Relaxed structures: CsBiSTe

Films of CsBiSTe with (11-20) faces were cut to different thicknesses. Each has the bulk's composition, and bare surfaces. Indices refer to the conventional cell of the ordered crystal (R3m). The in-plane lattice was held at the bulk's, and all atoms relaxed.

CsBiSTe (R3m), relaxed in r2SCAN+D4:
{"group": "R3m", "cell": {"a": 4.376, "c": 25.554}, "sites": [["Bi", "3a", 0, 0, 0.518], ["Cs", "3a", 0, 0, 0.0001], ["S", "3a", 0, 0, 0.2419], ["Te", "3a", 0, 0, 0.78]]}

The (11-20) surface of CsBiSTe (R3m), 6.5 Å film, relaxed in HSE06:
12
Lattice="8.883 0.0062 0 -2.1739 7.2851 0 0 0 17.3435" pbc="T T F"
S 7.153 0.029 5.303
Cs 6.843 3.439 5.591
Te 3.161 1.831 6.225
Bi 3.064 7.031 6.747
Cs 0.518 0.236 8.672
S 6.128 1.209 8.672
Bi 3.259 3.418 8.672
Te 0.539 4.174 8.672
Bi 3.064 7.031 10.596
Te 3.161 1.831 11.119
Cs 6.843 3.439 11.752
S 7.153 0.029 12.04

The (11-20) surface of CsBiSTe (R3m), 6.5 Å film, relaxed in PBEsol:
12
Lattice="8.7728 0.0007 0 -2.1514 7.2095 0 0 0 17.3435" pbc="T T F"
S 4.996 7.144 5.433
Cs 6.755 3.349 5.753
Te 3.055 1.777 6.226
Bi 3.021 6.946 6.833
Cs 0.436 0.282 8.672
S 5.987 1.403 8.672
Bi 3.28 3.346 8.672
Te 0.574 4.268 8.672
Bi 3.021 6.946 10.51
Te 3.055 1.777 11.117
Cs 6.755 3.349 11.591
S 4.996 7.144 11.91

The (11-20) surface of CsBiSTe (R3m), 6.5 Å film, relaxed in r2SCAN:
12
Lattice="8.9128 0.0094 0 -2.1785 7.3005 0 0 0 17.3435" pbc="T T F"
S 5.047 7.294 5.349
Cs 6.843 3.462 5.658
Te 3.15 1.814 6.202
Bi 3.095 7.047 6.765
Cs 0.484 0.235 8.672
S 6.128 1.292 8.672
Bi 3.274 3.4 8.672
Te 0.556 4.229 8.672
Bi 3.095 7.047 10.578
Te 3.15 1.814 11.141
Cs 6.843 3.462 11.686
S 5.047 7.294 11.995

The (11-20) surface of CsBiSTe (R3m), 6.5 Å film, relaxed in r2SCAN+D4:
12
Lattice="8.8862 0.0157 0 -2.1668 7.2614 0 0 0 17.3435" pbc="T T F"
S 5.06 7.239 5.378
Cs 6.824 3.465 5.669
Te 3.132 1.804 6.204
Bi 3.093 7.004 6.778
Cs 0.472 0.231 8.672
S 6.1 1.311 8.672
Bi 3.268 3.388 8.672
Te 0.55 4.223 8.672
Bi 3.093 7.004 10.566
Te 3.132 1.804 11.139
Cs 6.824 3.465 11.675
S 5.06 7.239 11.965

The (11-20) surface of CsBiSTe (R3m), 8.7 Å film, relaxed in HSE06:
16
Lattice="8.883 0.0062 0 -2.1739 7.2851 0 0 0 19.5152" pbc="T T F"
Cs -1.087 3.827 5.805
Te 2.382 1.987 6.195
S 4.827 5.454 6.649
Bi 4.92 0.024 6.663
S 5.99 1.81 8.096
Bi 3.711 3.642 8.137
Te 1.308 5.616 8.503
Cs 0.031 0.097 8.673
Cs -1.056 3.739 10.842
Te 2.395 1.974 11.012
S 4.903 5.452 11.419
Bi 2.624 7.285 11.379
S 5.914 1.811 12.866
Bi 3.833 3.666 12.853
Te 1.295 5.629 13.32
Cs 0 0.185 13.71

The (11-20) surface of CsBiSTe (R3m), 8.7 Å film, relaxed in PBEsol:
16
Lattice="8.7728 0.0007 0 -2.1514 7.2095 0 0 0 19.5152" pbc="T T F"
Cs 7.661 3.712 6.011
Te 2.358 1.975 6.363
S 4.796 5.413 6.724
Bi 4.865 0.066 6.811
Bi 3.692 3.654 8.326
S 5.907 1.769 8.405
Te 1.248 5.545 8.598
Cs 0.039 0.074 8.711
Cs -1.037 3.679 10.804
Te 2.324 1.94 10.917
S 4.831 5.373 11.111
Bi 4.768 0.049 11.189
Bi 3.789 3.671 12.704
S 5.871 1.808 12.791
Te 1.282 5.58 13.152
Cs 8.737 0.107 13.504

The (11-20) surface of CsBiSTe (R3m), 8.7 Å film, relaxed in r2SCAN:
16
Lattice="8.9128 0.0094 0 -2.1785 7.3005 0 0 0 19.5152" pbc="T T F"
Cs -1.104 3.804 5.839
Te 2.396 1.989 6.247
Bi 4.947 0.053 6.702
S 4.865 5.474 6.682
S 6.007 1.812 8.205
Bi 3.731 3.675 8.194
Te 1.298 5.629 8.507
Cs 0.023 0.078 8.74
Cs -1.066 3.729 10.775
Te 2.388 1.979 11.009
Bi 4.82 0.024 11.321
S 4.918 5.462 11.31
S 5.954 1.824 12.833
Bi 3.858 3.703 12.813
Te 1.306 5.639 13.269
Cs -0.015 0.154 13.677

The (11-20) surface of CsBiSTe (R3m), 8.7 Å film, relaxed in r2SCAN+D4:
16
Lattice="8.8862 0.0157 0 -2.1668 7.2614 0 0 0 19.5152" pbc="T T F"
Cs -1.102 3.77 5.862
Te 2.385 1.985 6.282
Bi 4.938 0.062 6.724
S 4.865 5.451 6.711
Bi 3.724 3.664 8.236
S 5.988 1.801 8.257
Te 1.288 5.604 8.515
Cs 0.027 0.078 8.76
Cs -1.056 3.708 10.755
Te 2.371 1.973 11
Bi 4.808 0.033 11.279
S 4.904 5.432 11.258
S 5.948 1.82 12.804
Bi 3.854 3.692 12.791
Te 1.301 5.616 13.233
Cs -0.019 0.14 13.653

The (11-20) surface of CsBiSTe (R3m), 10.9 Å film, relaxed in HSE06:
20
Lattice="8.883 0.0062 0 -2.1739 7.2851 0 0 0 21.687" pbc="T T F"
Cs 7.596 3.713 5.804
Te 2.332 2.208 6.244
S 4.818 5.596 6.582
Bi 2.864 7.205 6.715
S 5.948 1.688 8.328
Bi 3.66 3.569 8.389
Cs 0.177 0.151 8.516
Te 1.381 5.613 8.723
Te 2.396 2.139 10.843
Cs 7.558 3.554 10.843
S 4.919 5.673 10.843
Bi 2.9 7.164 10.843
Te 1.381 5.613 12.964
Cs 0.177 0.151 13.171
Bi 3.66 3.569 13.298
S 5.948 1.688 13.359
Bi 2.864 7.205 14.972
S 4.818 5.596 15.105
Te 2.332 2.208 15.443
Cs 7.596 3.713 15.883

The (11-20) surface of CsBiSTe (R3m), 10.9 Å film, relaxed in PBEsol:
20
Lattice="8.7728 0.0007 0 -2.1514 7.2095 0 0 0 21.687" pbc="T T F"
Cs 7.538 3.644 5.998
Te 2.409 2.096 6.33
S 4.756 5.512 6.668
Bi 4.908 0.005 6.821
S 5.889 1.675 8.542
Bi 3.678 3.635 8.485
Cs 0.152 0.127 8.577
Te 1.277 5.504 8.733
Te 2.357 2.071 10.843
Cs 7.519 3.569 10.843
S 4.791 5.515 10.843
Bi 2.768 7.175 10.843
Te 1.277 5.504 12.954
Cs 0.152 0.127 13.11
S 5.889 1.675 13.145
Bi 3.678 3.635 13.202
Bi 4.908 0.005 14.866
S 4.756 5.512 15.019
Te 2.409 2.096 15.357
Cs 7.538 3.644 15.689

The (11-20) surface of CsBiSTe (R3m), 10.9 Å film, relaxed in r2SCAN:
20
Lattice="8.9128 0.0094 0 -2.1785 7.3005 0 0 0 21.687" pbc="T T F"
Cs 7.651 3.73 5.851
Te 2.371 2.182 6.224
S 4.842 5.606 6.592
Bi 2.878 7.239 6.716
S 5.968 1.695 8.377
Bi 3.671 3.586 8.384
Cs 0.172 0.158 8.532
Te 1.354 5.616 8.694
Te 2.4 2.136 10.843
Cs 7.584 3.583 10.843
S 4.921 5.684 10.843
Bi 2.889 7.192 10.843
Te 1.354 5.616 12.993
Cs 0.172 0.158 13.155
S 5.968 1.695 13.31
Bi 3.671 3.586 13.303
Bi 2.878 7.239 14.971
S 4.842 5.606 15.095
Te 2.371 2.182 15.463
Cs 7.651 3.73 15.836

The (11-20) surface of CsBiSTe (R3m), 10.9 Å film, relaxed in r2SCAN+D4:
20
Lattice="8.8862 0.0157 0 -2.1668 7.2614 0 0 0 21.687" pbc="T T F"
Cs 7.646 3.718 5.875
Te 2.371 2.162 6.247
S 4.835 5.575 6.615
Bi 2.868 7.214 6.737
S 5.953 1.693 8.412
Bi 3.668 3.582 8.408
Cs 0.166 0.152 8.55
Te 1.338 5.587 8.701
Te 2.388 2.115 10.843
Cs 7.584 3.582 10.843
S 4.899 5.635 10.843
Bi 2.876 7.17 10.843
Te 1.338 5.587 12.986
Cs 0.166 0.152 13.137
S 5.953 1.693 13.275
Bi 3.668 3.582 13.279
Bi 2.868 7.214 14.95
S 4.835 5.575 15.072
Te 2.371 2.162 15.44
Cs 7.646 3.718 15.812

The (11-20) surface of CsBiSTe (R3m), 13.0 Å film, relaxed in HSE06:
24
Lattice="8.883 0.0062 0 -2.1739 7.2851 0 0 0 23.8587" pbc="T T F"
Cs -1.105 3.793 5.709
Te 2.405 2.013 6.115
S 4.832 5.468 6.545
Bi 4.953 0.03 6.579
S 5.991 1.776 8.09
Bi 3.704 3.669 8.093
Te 1.321 5.624 8.409
Cs 0.078 0.091 8.523
Cs 7.736 3.684 10.563
Te 2.389 2.015 10.85
Bi 4.87 0.079 11.101
S 4.828 5.45 11.08
S 5.915 1.807 12.778
Bi 3.783 3.721 12.758
Te 1.303 5.657 13.009
Cs 8.823 0.041 13.296
Cs -1.009 3.733 15.335
Te 2.408 1.982 15.449
Bi 4.791 0.027 15.766
S 4.904 5.419 15.768
S 5.919 1.826 17.314
Bi 3.866 3.672 17.28
Te 1.318 5.656 17.744
Cs -0.018 0.15 18.15

The (11-20) surface of CsBiSTe (R3m), 13.0 Å film, relaxed in PBEsol:
24
Lattice="8.7728 0.0007 0 -2.1514 7.2095 0 0 0 23.8587" pbc="T T F"
Cs 7.644 3.705 5.985
Te 2.377 2.002 6.342
S 4.784 5.439 6.688
Bi 4.874 0.058 6.801
S 5.908 1.739 8.436
Bi 3.689 3.673 8.361
Cs 0.084 0.077 8.636
Te 1.266 5.55 8.632
Cs 7.65 3.604 10.699
Te 2.347 1.991 10.871
Bi 4.831 0.106 11.041
S 4.779 5.366 10.963
Bi 3.756 3.71 12.818
S 5.855 1.762 12.896
Te 1.272 5.596 12.987
Cs 6.575 7.209 13.159
Te 2.341 1.945 15.226
Cs -0.991 3.681 15.223
S 4.833 5.344 15.423
Bi 4.765 0.068 15.498
Bi 3.798 3.662 17.058
S 5.86 1.834 17.171
Te 1.301 5.607 17.517
Cs 8.719 0.101 17.874

The (11-20) surface of CsBiSTe (R3m), 13.0 Å film, relaxed in r2SCAN:
24
Lattice="8.9128 0.0094 0 -2.1785 7.3005 0 0 0 23.8587" pbc="T T F"
Cs -1.117 3.788 5.751
Te 2.408 2.011 6.158
Bi 4.976 0.041 6.618
S 4.862 5.49 6.582
Bi 3.717 3.684 8.147
S 6.007 1.778 8.174
Te 1.318 5.638 8.444
Cs 0.07 0.079 8.595
Cs 7.765 3.686 10.559
Te 2.396 2.023 10.863
Bi 4.897 0.098 11.081
S 4.857 5.466 11.054
S 5.947 1.816 12.805
Bi 3.807 3.749 12.777
Te 1.307 5.674 12.996
Cs 8.854 0.036 13.3
Cs -1.019 3.729 15.264
Te 2.407 1.988 15.415
Bi 4.807 0.034 15.711
S 4.918 5.428 15.685
Bi 3.886 3.691 17.241
S 5.951 1.839 17.277
Te 1.319 5.661 17.701
Cs -0.028 0.138 18.108

The (11-20) surface of CsBiSTe (R3m), 13.0 Å film, relaxed in r2SCAN+D4:
24
Lattice="8.8862 0.0157 0 -2.1668 7.2614 0 0 0 23.8587" pbc="T T F"
Cs -1.112 3.759 5.797
Te 2.396 2.005 6.213
S 4.859 5.466 6.629
Bi 4.966 0.044 6.662
S 5.989 1.767 8.242
Bi 3.709 3.668 8.21
Te 1.31 5.611 8.486
Cs 0.074 0.077 8.633
Cs 7.749 3.672 10.58
Te 2.381 2.017 10.877
S 4.849 5.441 11.042
Bi 4.885 0.109 11.069
S 5.932 1.81 12.817
Bi 3.802 3.74 12.79
Te 1.298 5.648 12.981
Cs 8.832 0.041 13.278
Cs -1.009 3.708 15.226
Te 2.393 1.981 15.373
Bi 4.793 0.038 15.648
S 4.905 5.398 15.616
S 5.943 1.835 17.23
Bi 3.882 3.675 17.196
Te 1.312 5.636 17.646
Cs -0.028 0.129 18.062
